Relaxed structures: Nb3Cr2N5

Biaxial strain was applied to Nb3Cr2N5 in the (100) plane. Positive strain is tensile. Indices refer to the conventional cell of the ordered crystal (C2/m). On the cubic axes of the simpler crystal in which Cr and Nb aren't told apart, (100) is of the type {310}. The atoms and the rest of the lattice relaxed, so that the only stress is the imposed one.

Nb3Cr2N5 (C2/m), +1.2% biaxial strain in the (100) plane, spin-polarized, relaxed in PBE:
{"group": "C2/m", "cell": {"a": 9.651, "b": 4.363, "c": 6.809, "beta": 134.38}, "sites": [["Cr", "4i", 0.2061, 0, 0.6066], ["N", "2b", 0, 0.5, 0], ["N", "4i", 0.0875, 0, 0.7705], ["N", "4i", 0.1999, 0.5, 0.5865], ["Nb", "2a", 0, 0, 0], ["Nb", "4i", 0.1088, 0.5, 0.8053]]}

Nb3Cr2N5 (C2/m), +2.4% biaxial strain in the (100) plane, spin-polarized, relaxed in PBE:
{"group": "C2/m", "cell": {"a": 9.699, "b": 4.415, "c": 6.744, "beta": 133.97}, "sites": [["Cr", "4i", 0.2056, 0, 0.6052], ["N", "2b", 0, 0.5, 0], ["N", "4i", 0.0881, 0, 0.7714], ["N", "4i", 0.1996, 0.5, 0.5878], ["Nb", "2a", 0, 0, 0], ["Nb", "4i", 0.1093, 0.5, 0.8079]]}

Nb3Cr2N5 (C2/m), +3.6% biaxial strain in the (100) plane, spin-polarized, relaxed in PBE:
{"group": "C2/m", "cell": {"a": 9.713, "b": 4.466, "c": 6.688, "beta": 133.36}, "sites": [["Cr", "4i", 0.2051, 0, 0.8063], ["N", "2b", 0, 0.5, 0], ["N", "4i", 0.0892, 0, 0.4055], ["N", "4i", 0.1997, 0.5, 0.8101], ["Nb", "2a", 0, 0, 0], ["Nb", "4i", 0.1103, 0.5, 0.4098]]}

Nb3Cr2N5 (C2/m), +3.6% biaxial strain in the (100) plane, other dimensions held, spin-polarized, relaxed in PBE:
{"group": "C2/m", "cell": {"a": 9.757, "b": 4.466, "c": 6.877, "beta": 133.65}, "sites": [["Cr", "4i", 0.2043, 0, 0.6024], ["N", "2b", 0, 0.5, 0], ["N", "4i", 0.0906, 0, 0.7744], ["N", "4i", 0.1997, 0.5, 0.5891], ["Nb", "2a", 0, 0, 0], ["Nb", "4i", 0.1099, 0.5, 0.8079]]}
